Crystal record: EuZn2Sn2 (P4/nmm)

The starting structure is Materials Project mp-13135.

Method
VASP relaxed the atoms and the lattice in PBE+U, with PBE PAW potentials (Zn, Sn_d, Eu), a 520 eV cutoff, Gaussian smearing of 0.1 eV, U = 6 eV on Eu f and 6×6×1 k-points along the computed cell's own vectors. The spins are collinear and spin–orbit coupling is left out, so no moment has an orbital part. An atom's moment is the part within a sphere round it, so the atoms' moments needn't add up to the cell's. In a test, a search of spin orders like the one below ended with antiparallel spins for three in four known antiferromagnets, and with parallel ones for seven in eight ferromagnets.

Computing times, on virtual CPUs of a shared server
Method | k-points | Work | Runs | Total CPU time
PBE+U (VASP) | 6×6×1 | 1 cell of 20 atoms, relaxed | 12 | 25 h
A total includes any relaxation, mostly from another method's geometry, and further runs for band edges, spin states, other properties or references, whose cells and meshes can differ.

The PBE+U formation energy is against the pure elements, each relaxed by the same method, and has no fitted corrections. In a test on known compounds, such values lay typically 0.05 eV per atom from measured enthalpies, and over 0.18 in one case of ten. It doesn't show whether the crystal is stable against other compounds.

Structure
The crystal is tetragonal (P4/nmm). Its 20-atom cell in extended XYZ format, in Å:
20
Lattice="4.6838 0 0 0 4.6838 0 0 0 22.6886" pbc="T T T"
Zn 2.342 2.342 0
Zn 0 0 0
Zn 2.342 0 4.113
Zn 0 2.342 7.232
Zn 2.342 2.342 11.344
Zn 0 0 11.344
Zn 2.342 0 15.457
Zn 0 2.342 18.576
Sn 0 0 5.672
Sn 2.342 2.342 5.672
Sn 2.342 0 1.479
Sn 0 2.342 9.866
Sn 0 0 17.016
Sn 2.342 2.342 17.016
Sn 2.342 0 12.823
Sn 0 2.342 21.21
Eu 0 2.342 2.731
Eu 2.342 0 8.613
Eu 0 2.342 14.075
Eu 2.342 0 19.958

Spin moments in μB, in the same order of atoms:
PBE+U: −0.01 −0.01 0.00 0.00 0.01 0.01 0.00 0.00 0.00 0.00 −0.02 0.02 0.00 0.00 0.02 −0.02 6.75 −6.75 −6.75 6.75

Results
Net spin moment of the 20-atom cell: PBE+U gives 0.00 μB
Formation energy: PBE+U gives −0.355 eV/atom
Volume: PBE+U gives 24.89 Å³ per atom

In PBE+U the state given has antiparallel spins that cancel, and no gap or one of under 0.1 eV. Its spins started with sizes of 7 μB on Eu. The cell was doubled to hold this order. The crystal was first relaxed from a start with parallel spins, and two other patterns of signs were then tried at that geometry. The lower lay 1 meV per atom of Eu below the first state, so it was relaxed in its turn and is the one given. The first had parallel spins, with a net moment of 28.15 μB for this cell. So small a difference leaves the true order open. The relaxation kept the symmetry of the atoms and their starting spins. Any distortions of under 0.02 Å were then averaged out.

Experiment
The measured lattice constant a is 4.528 Å (Dhar et al., 2009), while PBE+U gives 4.684 Å. The measured lattice constant c is 11.37 Å (Dhar et al., 2009), while PBE+U gives 11.344 Å.